Relaxed structures: Al3PSb2

Hydrostatic pressure was applied to Al3PSb2. The atoms and the lattice relaxed at each pressure.

Al3PSb2 (I-4m2), relaxed in r2SCAN (VASP):
{"group": "I-4m2", "cell": {"a": 4.203, "c": 17.816}, "sites": [["Al", "2a", 0, 0, 0], ["Al", "4e", 0, 0, 0.3209], ["P", "2d", 0, 0.5, 0.75], ["Sb", "4f", 0, 0.5, 0.0895]]}

Al3PSb2 (I-4m2), relaxed in LAK (VASP):
{"group": "I-4m2", "cell": {"a": 4.244, "c": 18.036}, "sites": [["Al", "2a", 0, 0, 0], ["Al", "4e", 0, 0, 0.3208], ["P", "2d", 0, 0.5, 0.75], ["Sb", "4f", 0, 0.5, 0.0895]]}

Al3PSb2 (I-4m2), relaxed in PBEsol+D3 (SIESTA):
{"group": "I-4m2", "cell": {"a": 4.192, "c": 17.711}, "sites": [["Al", "2a", 0, 0, 0], ["Al", "4e", 0, 0, 0.3207], ["P", "2d", 0, 0.5, 0.75], ["Sb", "4f", 0, 0.5, 0.0897]]}

Al3PSb2 (I-4m2), at 1.5 GPa, relaxed in r2SCAN (VASP):
{"group": "I-4m2", "cell": {"a": 4.173, "c": 17.68}, "sites": [["Al", "2a", 0, 0, 0], ["Al", "4e", 0, 0, 0.3207], ["P", "2d", 0, 0.5, 0.75], ["Sb", "4f", 0, 0.5, 0.0896]]}

Al3PSb2 (I-4m2), at 1.5 GPa, relaxed in PBEsol (VASP):
{"group": "I-4m2", "cell": {"a": 4.167, "c": 17.608}, "sites": [["Al", "2a", 0, 0, 0], ["Al", "4e", 0, 0, 0.3205], ["P", "2d", 0, 0.5, 0.75], ["Sb", "4f", 0, 0.5, 0.0897]]}

Al3PSb2 (I-4m2), at 1.5 GPa, relaxed in LAK (VASP):
{"group": "I-4m2", "cell": {"a": 4.212, "c": 17.896}, "sites": [["Al", "2a", 0, 0, 0], ["Al", "4e", 0, 0, 0.3206], ["P", "2d", 0, 0.5, 0.75], ["Sb", "4f", 0, 0.5, 0.0896]]}

Al3PSb2 (I-4m2), at 1.5 GPa, relaxed in PBEsol+D3 (SIESTA):
{"group": "I-4m2", "cell": {"a": 4.162, "c": 17.572}, "sites": [["Al", "2a", 0, 0, 0], ["Al", "4e", 0, 0, 0.3205], ["P", "2d", 0, 0.5, 0.75], ["Sb", "4f", 0, 0.5, 0.0898]]}

Al3PSb2 (I-4m2), at 3 GPa, relaxed in r2SCAN (VASP):
{"group": "I-4m2", "cell": {"a": 4.145, "c": 17.555}, "sites": [["Al", "2a", 0, 0, 0], ["Al", "4e", 0, 0, 0.3206], ["P", "2d", 0, 0.5, 0.75], ["Sb", "4f", 0, 0.5, 0.0896]]}

Al3PSb2 (I-4m2), at 3 GPa, relaxed in PBEsol (VASP):
{"group": "I-4m2", "cell": {"a": 4.14, "c": 17.475}, "sites": [["Al", "2a", 0, 0, 0], ["Al", "4e", 0, 0, 0.3203], ["P", "2d", 0, 0.5, 0.75], ["Sb", "4f", 0, 0.5, 0.0898]]}

Al3PSb2 (I-4m2), at 3 GPa, relaxed in LAK (VASP):
{"group": "I-4m2", "cell": {"a": 4.183, "c": 17.769}, "sites": [["Al", "2a", 0, 0, 0], ["Al", "4e", 0, 0, 0.3205], ["P", "2d", 0, 0.5, 0.75], ["Sb", "4f", 0, 0.5, 0.0896]]}

Al3PSb2 (I-4m2), at 3 GPa, relaxed in PBEsol+D3 (SIESTA):
{"group": "I-4m2", "cell": {"a": 4.135, "c": 17.445}, "sites": [["Al", "2a", 0, 0, 0], ["Al", "4e", 0, 0, 0.3203], ["P", "2d", 0, 0.5, 0.75], ["Sb", "4f", 0, 0.5, 0.0898]]}

Al3PSb2 (I-4m2), at 6 GPa, relaxed in r2SCAN (VASP):
{"group": "I-4m2", "cell": {"a": 4.097, "c": 17.331}, "sites": [["Al", "2a", 0, 0, 0], ["Al", "4e", 0, 0, 0.3202], ["P", "2d", 0, 0.5, 0.75], ["Sb", "4f", 0, 0.5, 0.0897]]}

Al3PSb2 (I-4m2), at 6 GPa, relaxed in PBEsol (VASP):
{"group": "I-4m2", "cell": {"a": 4.091, "c": 17.236}, "sites": [["Al", "2a", 0, 0, 0], ["Al", "4e", 0, 0, 0.3199], ["P", "2d", 0, 0.5, 0.75], ["Sb", "4f", 0, 0.5, 0.0899]]}

Al3PSb2 (I-4m2), at 6 GPa, relaxed in LAK (VASP):
{"group": "I-4m2", "cell": {"a": 4.131, "c": 17.545}, "sites": [["Al", "2a", 0, 0, 0], ["Al", "4e", 0, 0, 0.3201], ["P", "2d", 0, 0.5, 0.75], ["Sb", "4f", 0, 0.5, 0.0897]]}

Al3PSb2 (I-4m2), at 6 GPa, relaxed in PBEsol+D3 (SIESTA):
{"group": "I-4m2", "cell": {"a": 4.087, "c": 17.217}, "sites": [["Al", "2a", 0, 0, 0], ["Al", "4e", 0, 0, 0.32], ["P", "2d", 0, 0.5, 0.75], ["Sb", "4f", 0, 0.5, 0.09]]}
